Crystal record: ZrPI (P3m1)

The starting structure is that of ZrSe2 (P-3m1), with Se replaced by equal parts of P and I in one ordered arrangement.

How was it computed?
The geometry is from PBE+D3(BJ) (VASP, 450 eV cutoff) under symmetry constraints. Single-point runs followed with G0W0@LDA (ABINIT). Values from the machine-learned potential PET-MAD-S 1.6+D3(BJ) follow a separate relaxation.

Computing times, on virtual CPUs of a shared server
Method | k-points | One run
PBE+D3(BJ) (VASP) | 10×10×6 | not given
r2SCAN+rVV10 (VASP) | 10×10×6 | not given
HSE06 (VASP) | 6×6×3 | not given
G0W0@LDA (ABINIT) | 5×5×3 | 10 min on 4 CPUs
PET-MAD-S 1.6+D3(BJ) | n/a | under 1 s on 1 CPU
One run is the wall time to compute the 3-atom cell from scratch, at fixed geometry with those k-points, plus any analysis of its bands, orbitals and charges, which differs between methods.

The G0W0@LDA gap is rough, as its k-mesh is coarse. Spin-orbit coupling is left out of the properties listed below, though the crystal holds I. The formation energy's elemental references include the I2 molecule and orthorhombic P.

Where are the atoms?
data_ZrPI
_symmetry_space_group_name_H-M 'P3m1'
_symmetry_Int_Tables_number 156
_cell_length_a 3.825
_cell_length_b 3.825
_cell_length_c 6.23
_cell_angle_alpha 90
_cell_angle_beta 90
_cell_angle_gamma 120
loop_
_atom_site_label
_atom_site_fract_x
_atom_site_fract_y
_atom_site_fract_z
P1 0 0 0.7575
Zr1 0.3333 0.6667 0.9561
I1 0.6667 0.3333 0.2865

What does the calculation predict?
Band gap (eV): PBE+D3(BJ) gives 1.38, G0W0@LDA gives 2.09
Formation energy (eV/atom): PBE+D3(BJ) gives −0.951, PET-MAD-S 1.6+D3(BJ) gives −1.109
Volume per atom (Å³): PBE+D3(BJ) gives 26.31, PET-MAD-S 1.6+D3(BJ) gives 27.67
Bulk modulus (GPa): PBE+D3(BJ) gives 33, PET-MAD-S 1.6+D3(BJ) gives 32

In PBE+D3(BJ) the gap is indirect; the valence edge is mainly I p and P p; the conduction edge is mainly Zr d. Local-orbital vdW-DF2 in the program SIESTA disagrees on the volume per atom, giving 31.28 Å³.

What is known of its stability?
At 0 K, PBE+D3(BJ) finds no imaginary vibration at the zone centre.